SnMo2S8 (C2/m)

This crystal was derived from ZrMo2O8 (C2/m) by replacing O by S, then replacing Zr by Sn.

Method
VASP relaxed the cell in r2SCAN+rVV10, with PBE PAW potentials (S, Mo_sv, Sn_d), a 450 eV cutoff, Gaussian smearing of 0.1 eV. That geometry also served for the hybrid HSE06 (VASP). A copy was also relaxed with rev-vdW-DF2 (Quantum ESPRESSO).

Computing times, on virtual CPUs of a shared Intel Xeon server
Method | k-points | One run
r2SCAN+rVV10 (VASP) | 5×5×5 | not given
rev-vdW-DF2 (Quantum ESPRESSO) | 5×5×5 | 3.2 min on 8 CPUs
r2SCAN-L (VASP) | 5×5×5 | not given
HSE06 (VASP) | 6×6×6 | not given
One run is the wall time to compute the 11-atom cell from scratch, at fixed geometry with those k-points, plus any analysis of its bands, orbitals and charges, which differs between methods. HSE06 (VASP) takes its exact exchange from every second k-point along each axis.

A machine-learned potential finds that this structure, once disturbed, distorts and gains at least 99 meV per atom. The formation energy's elemental references include the S8 molecule. HSE06 tends to make a metal's bands too wide and its moments too large, so a GGA is often nearer to measurement. The density of states is a broadened average over interpolated bands, and can be 20% or more from the value at the Fermi level itself.

Structure
The crystal is monoclinic (C2/m). Its primitive cell in POSCAR format:
SnMo2S8
1.0
5.1392 -3.6091 -0.6369
5.1392 3.6091 -0.6369
-0.9097 0 6.514
S Sn Mo
8 1 2
Direct
0.1425 0.1425 0.3513
0.8575 0.8575 0.6487
0.4079 0.4079 0.6996
0.5921 0.5921 0.3004
0.9354 0.4041 0.8607
0.0646 0.5959 0.1393
0.5959 0.0646 0.1393
0.4041 0.9354 0.8607
0 0 0
0.3797 0.3797 0.343
0.6203 0.6203 0.657

Properties
Formation energy (eV/atom): r2SCAN+rVV10 gives −0.348, rev-vdW-DF2 gives −0.343
Volume per atom (Å³): r2SCAN+rVV10 gives 21.59, rev-vdW-DF2 gives 21.29
Density of states within 0.4 eV of E_F (states/eV per atom): r2SCAN+rVV10 gives 0.40, HSE06 gives 0.26, rev-vdW-DF2 gives 0.45

It has no band gap in r2SCAN+rVV10, and the states at the Fermi level are mainly Mo d and S p. It has none in HSE06 either.